Relaxed structures: Ti2NbAl5

Films of Ti2NbAl5 with (100) faces were cut to different thicknesses. Each has the bulk's composition, and bare surfaces. Indices refer to the conventional cell of the ordered crystal (I4/mmm). On the tetragonal axes of the simpler crystal in which Al and Nb aren't told apart, (100) is of the type {110}. The in-plane lattice was held at the bulk's, and all atoms relaxed.

The (100) surface of Ti2NbAl5 (I4/mmm), 3.9 Å film, relaxed in r2SCAN:
16
Lattice="16.4093 0 0 0 3.9336 0 0 0 14.957" pbc="T T F"
Al 2.007 0 6.54
Al 6.219 0 6.481
Al 10.19 0 6.481
Al 14.403 0 6.54
Nb 8.205 1.967 6.473
Al 0 1.967 6.581
Ti 4.208 1.967 6.562
Ti 12.201 1.967 6.562
Ti 3.996 0 8.395
Al 8.205 0 8.376
Ti 12.413 0 8.395
Al 6.198 1.967 8.417
Al 10.211 1.967 8.417
Nb 0 0 8.484
Al 1.985 1.967 8.476
Al 14.424 1.967 8.476

The (100) surface of Ti2NbAl5 (I4/mmm), 3.9 Å film, relaxed in PBEsol:
16
Lattice="16.3659 0 0 0 3.9152 0 0 0 14.957" pbc="T T F"
Al 2.042 0 6.489
Al 6.204 0 6.514
Al 10.162 0 6.514
Al 14.324 0 6.489
Al 0 1.958 6.527
Ti 4.224 1.958 6.577
Nb 8.183 1.958 6.573
Ti 12.142 1.958 6.577
Nb 0 0 8.384
Ti 3.959 0 8.379
Al 8.183 0 8.43
Ti 12.407 0 8.379
Al 1.979 1.958 8.443
Al 14.387 1.958 8.443
Al 6.141 1.958 8.468
Al 10.225 1.958 8.468

The (100) surface of Ti2NbAl5 (I4/mmm), 5.9 Å film, relaxed in r2SCAN:
24
Lattice="16.4093 0 0 0 3.9336 0 0 0 16.914" pbc="T T F"
Al 2.061 0 6.426
Al 6.215 0 6.425
Al 10.194 0 6.425
Al 14.349 0 6.426
Al 0 1.967 6.469
Ti 4.21 1.967 6.505
Ti 12.2 1.967 6.505
Nb 8.205 1.967 6.637
Nb 0 0 8.457
Ti 3.916 0 8.457
Al 8.205 0 8.457
Ti 12.493 0 8.457
Al 2.032 1.967 8.457
Al 6.136 1.967 8.457
Al 10.274 1.967 8.457
Al 14.377 1.967 8.457
Nb 8.205 1.967 10.277
Al 0 1.967 10.445
Ti 4.21 1.967 10.409
Ti 12.2 1.967 10.409
Al 2.061 0 10.488
Al 6.215 0 10.489
Al 10.194 0 10.489
Al 14.349 0 10.488

The (100) surface of Ti2NbAl5 (I4/mmm), 5.9 Å film, relaxed in PBEsol:
24
Lattice="16.3659 0 0 0 3.9152 0 0 0 16.914" pbc="T T F"
Al 2.069 0 6.427
Al 6.201 0 6.415
Al 10.165 0 6.415
Al 14.297 0 6.427
Al 0 1.958 6.469
Ti 4.202 1.958 6.541
Ti 12.163 1.958 6.541
Nb 8.183 1.958 6.656
Nb 0 0 8.457
Ti 3.902 0 8.457
Al 8.183 0 8.457
Ti 12.464 0 8.457
Al 2.031 1.958 8.457
Al 6.121 1.958 8.457
Al 10.245 1.958 8.457
Al 14.335 1.958 8.457
Nb 8.183 1.958 10.258
Al 0 1.958 10.445
Ti 4.202 1.958 10.372
Ti 12.163 1.958 10.372
Al 2.069 0 10.487
Al 6.201 0 10.499
Al 10.165 0 10.499
Al 14.297 0 10.487

The (100) surface of Ti2NbAl5 (I4/mmm), 7.8 Å film, relaxed in r2SCAN:
32
Lattice="16.4093 0 0 0 3.9336 0 0 0 18.871" pbc="T T F"
Al 2.022 0 6.435
Al 6.198 0 6.434
Al 10.211 0 6.434
Al 14.388 0 6.435
Al 0 1.967 6.499
Ti 4.183 1.967 6.481
Ti 12.226 1.967 6.481
Nb 8.205 1.967 6.614
Ti 3.941 0 8.415
Al 8.205 0 8.416
Ti 12.469 0 8.415
Al 2.045 1.967 8.415
Al 6.118 1.967 8.405
Al 10.291 1.967 8.405
Al 14.364 1.967 8.415
Nb 0 0 8.54
Nb 8.205 1.967 10.331
Al 2.086 0 10.466
Al 6.159 0 10.456
Al 10.25 0 10.456
Al 14.323 0 10.466
Al 0 1.967 10.455
Ti 4.264 1.967 10.456
Ti 12.145 1.967 10.456
Nb 0 0 12.257
Ti 4.021 0 12.39
Al 8.205 0 12.372
Ti 12.388 0 12.39
Al 2.007 1.967 12.437
Al 6.183 1.967 12.436
Al 10.226 1.967 12.436
Al 14.403 1.967 12.437

The (100) surface of Ti2NbAl5 (I4/mmm), 7.8 Å film, relaxed in PBEsol:
32
Lattice="16.3659 0 0 0 3.9152 0 0 0 18.871" pbc="T T F"
Al 2.037 0 6.433
Al 6.184 0 6.433
Al 10.182 0 6.433
Al 14.329 0 6.433
Al 0 1.958 6.502
Ti 4.184 1.958 6.506
Ti 12.182 1.958 6.506
Nb 8.183 1.958 6.643
Ti 3.934 0 8.426
Al 8.183 0 8.428
Ti 12.432 0 8.426
Al 2.046 1.958 8.416
Al 6.099 1.958 8.415
Al 10.267 1.958 8.415
Al 14.319 1.958 8.416
Nb 0 0 8.54
Nb 8.183 1.958 10.331
Al 0 1.958 10.443
Ti 4.249 1.958 10.445
Ti 12.117 1.958 10.445
Al 2.084 0 10.456
Al 6.137 0 10.455
Al 10.229 0 10.455
Al 14.282 0 10.456
Nb 0 0 12.228
Ti 3.999 0 12.365
Al 8.183 0 12.369
Ti 12.367 0 12.365
Al 1.999 1.958 12.438
Al 6.146 1.958 12.438
Al 10.22 1.958 12.438
Al 14.367 1.958 12.438

The (100) surface of Ti2NbAl5 (I4/mmm), 9.8 Å film, relaxed in r2SCAN:
40
Lattice="16.4093 0 0 0 3.9336 0 0 0 20.8279" pbc="T T F"
Al 2.038 0 6.421
Al 6.204 0 6.432
Al 10.205 0 6.432
Al 14.371 0 6.421
Al 0 1.967 6.478
Ti 4.188 1.967 6.45
Ti 12.222 1.967 6.45
Nb 8.205 1.967 6.647
Ti 3.968 0 8.399
Ti 12.442 0 8.399
Al 2.062 1.967 8.394
Al 6.112 1.967 8.411
Al 10.298 1.967 8.411
Al 14.347 1.967 8.394
Nb 0 0 8.52
Al 8.205 0 8.452
Al 2.096 0 10.414
Al 6.111 0 10.414
Al 10.299 0 10.414
Al 14.314 0 10.414
Al 0 1.967 10.414
Ti 4.212 1.967 10.414
Nb 8.205 1.967 10.414
Ti 12.198 1.967 10.414
Nb 0 0 12.308
Ti 3.968 0 12.429
Al 8.205 0 12.376
Ti 12.442 0 12.429
Al 2.062 1.967 12.434
Al 6.112 1.967 12.417
Al 10.298 1.967 12.417
Al 14.347 1.967 12.434
Nb 8.205 1.967 14.181
Al 0 1.967 14.35
Al 2.038 0 14.407
Al 6.204 0 14.396
Al 10.205 0 14.396
Al 14.371 0 14.407
Ti 4.188 1.967 14.378
Ti 12.222 1.967 14.378

The (100) surface of Ti2NbAl5 (I4/mmm), 9.8 Å film, relaxed in PBEsol:
40
Lattice="16.3659 0 0 0 3.9152 0 0 0 20.8279" pbc="T T F"
Al 2.05 0 6.429
Al 6.189 0 6.431
Al 10.177 0 6.431
Al 14.316 0 6.429
Al 0 1.958 6.493
Ti 4.184 1.958 6.483
Ti 12.182 1.958 6.483
Nb 8.183 1.958 6.674
Ti 3.96 0 8.411
Ti 12.406 0 8.411
Al 2.065 1.958 8.406
Al 6.093 1.958 8.42
Al 10.273 1.958 8.42
Al 14.301 1.958 8.406
Nb 0 0 8.528
Al 8.183 0 8.464
Al 2.097 0 10.414
Al 6.089 0 10.414
Al 10.277 0 10.414
Al 14.269 0 10.414
Al 0 1.958 10.414
Ti 4.199 1.958 10.414
Nb 8.183 1.958 10.414
Ti 12.167 1.958 10.414
Nb 0 0 12.3
Ti 3.96 0 12.417
Al 8.183 0 12.364
Ti 12.406 0 12.417
Al 2.065 1.958 12.422
Al 6.093 1.958 12.408
Al 10.273 1.958 12.408
Al 14.301 1.958 12.422
Nb 8.183 1.958 14.154
Al 0 1.958 14.335
Ti 4.184 1.958 14.345
Ti 12.182 1.958 14.345
Al 2.05 0 14.399
Al 6.189 0 14.396
Al 10.177 0 14.396
Al 14.316 0 14.399
